Relaxed structures: Sn2HfGeSi2N8

Biaxial strain was applied to Sn2HfGeSi2N8 in the (001) plane. Positive strain is tensile. Indices refer to the conventional cell of the ordered crystal (Pm). The atoms and the rest of the lattice relaxed, so that the only stress is the imposed one.

Sn2HfGeSi2N8 (Pm), relaxed in LDA:
{"group": "Pm", "cell": {"a": 8.156, "b": 3.15, "c": 8.216, "beta": 117.9}, "sites": [["Ge", "1a", 0.173, 0, 0.7838], ["Hf", "1a", 0.5846, 0, 0.8492], ["N", "1a", 0.3118, 0, 0.665], ["N", "1a", 0.368, 0, 0.0317], ["N", "1a", 0.6609, 0, 0.6512], ["N", "1a", 0.9494, 0, 0.3047], ["N", "1b", 0.0401, 0.5, 0.7429], ["N", "1b", 0.3074, 0.5, 0.2916], ["N", "1b", 0.6599, 0.5, 0.3058], ["N", "1b", 0.702, 0.5, 0.0031], ["Si", "1b", 0.4238, 0.5, 0.1616], ["Si", "1b", 0.8279, 0.5, 0.2354], ["Sn", "1a", 0.2318, 0, 0.3932], ["Sn", "1b", 0.7594, 0.5, 0.5809]]}

Sn2HfGeSi2N8 (Pm), -1.6% biaxial strain in the (001) plane, relaxed in LDA:
{"group": "Pm", "cell": {"a": 8.027, "b": 3.1, "c": 8.252, "beta": 117.14}, "sites": [["Ge", "1a", 0.1685, 0, 0.7863], ["Hf", "1a", 0.5856, 0, 0.8516], ["N", "1a", 0.3105, 0, 0.6691], ["N", "1a", 0.3685, 0, 0.029], ["N", "1a", 0.645, 0, 0.6404], ["N", "1a", 0.9559, 0, 0.3078], ["N", "1b", 0.0322, 0.5, 0.7472], ["N", "1b", 0.3085, 0.5, 0.2908], ["N", "1b", 0.6609, 0.5, 0.3022], ["N", "1b", 0.7112, 0.5, 0.0047], ["Si", "1b", 0.4242, 0.5, 0.1598], ["Si", "1b", 0.8343, 0.5, 0.2353], ["Sn", "1a", 0.242, 0, 0.4029], ["Sn", "1b", 0.7525, 0.5, 0.573]]}

Sn2HfGeSi2N8 (Pm), -0.8% biaxial strain in the (001) plane, relaxed in LDA:
{"group": "Pm", "cell": {"a": 8.092, "b": 3.125, "c": 8.235, "beta": 117.51}, "sites": [["Ge", "1a", 0.1709, 0, 0.7851], ["Hf", "1a", 0.5851, 0, 0.8503], ["N", "1a", 0.3112, 0, 0.6671], ["N", "1a", 0.3681, 0, 0.0304], ["N", "1a", 0.6533, 0, 0.6459], ["N", "1a", 0.9524, 0, 0.3062], ["N", "1b", 0.0363, 0.5, 0.7449], ["N", "1b", 0.3083, 0.5, 0.2916], ["N", "1b", 0.6603, 0.5, 0.3039], ["N", "1b", 0.7065, 0.5, 0.0038], ["Si", "1b", 0.4239, 0.5, 0.1608], ["Si", "1b", 0.8309, 0.5, 0.2352], ["Sn", "1a", 0.2366, 0, 0.398], ["Sn", "1b", 0.756, 0.5, 0.5769]]}

Sn2HfGeSi2N8 (Pm), +0.8% biaxial strain in the (001) plane, relaxed in LDA:
{"group": "Pm", "cell": {"a": 8.196, "b": 3.176, "c": 8.223, "beta": 118.31}, "sites": [["Ge", "1a", 0.7825, 0, 0.1751], ["Hf", "1a", 0.8481, 0, 0.5839], ["N", "1a", 0.0329, 0, 0.368], ["N", "1a", 0.3031, 0, 0.9464], ["N", "1a", 0.6569, 0, 0.6685], ["N", "1a", 0.6628, 0, 0.3121], ["N", "1b", 0.0023, 0.5, 0.6971], ["N", "1b", 0.2911, 0.5, 0.3063], ["N", "1b", 0.3079, 0.5, 0.6597], ["N", "1b", 0.7407, 0.5, 0.0437], ["Si", "1b", 0.1625, 0.5, 0.4237], ["Si", "1b", 0.2357, 0.5, 0.825], ["Sn", "1a", 0.3882, 0, 0.2272], ["Sn", "1b", 0.5853, 0.5, 0.763]]}

Sn2HfGeSi2N8 (Pm), +1.6% biaxial strain in the (001) plane, relaxed in LDA:
{"group": "Pm", "cell": {"a": 8.175, "b": 3.201, "c": 8.288, "beta": 118.73}, "sites": [["Ge", "1a", 0.7811, 0, 0.177], ["Hf", "1a", 0.8472, 0, 0.5834], ["N", "1a", 0.034, 0, 0.3682], ["N", "1a", 0.3015, 0, 0.9437], ["N", "1a", 0.6606, 0, 0.3125], ["N", "1a", 0.6626, 0, 0.6758], ["N", "1b", 0.0015, 0.5, 0.6924], ["N", "1b", 0.2902, 0.5, 0.3048], ["N", "1b", 0.31, 0.5, 0.6596], ["N", "1b", 0.7387, 0.5, 0.047], ["Si", "1b", 0.1633, 0.5, 0.4237], ["Si", "1b", 0.2361, 0.5, 0.8224], ["Sn", "1a", 0.3834, 0, 0.2228], ["Sn", "1b", 0.5899, 0.5, 0.7666]]}

Sn2HfGeSi2N8 (Pm), +1.6% biaxial strain in the (001) plane, other dimensions held, relaxed in LDA:
{"group": "Pm", "cell": {"a": 8.246, "b": 3.201, "c": 8.288, "beta": 118.29}, "sites": [["Ge", "1a", 0.7837, 0, 0.1784], ["Hf", "1a", 0.8454, 0, 0.5856], ["N", "1a", 0.0355, 0, 0.3651], ["N", "1a", 0.2992, 0, 0.9425], ["N", "1a", 0.662, 0, 0.6784], ["N", "1a", 0.6632, 0, 0.3147], ["N", "1b", 0.0004, 0.5, 0.6914], ["N", "1b", 0.2944, 0.5, 0.306], ["N", "1b", 0.3079, 0.5, 0.6579], ["N", "1b", 0.7376, 0.5, 0.0473], ["Si", "1b", 0.1646, 0.5, 0.4219], ["Si", "1b", 0.2327, 0.5, 0.8203], ["Sn", "1a", 0.3873, 0, 0.2232], ["Sn", "1b", 0.5861, 0.5, 0.7673]]}
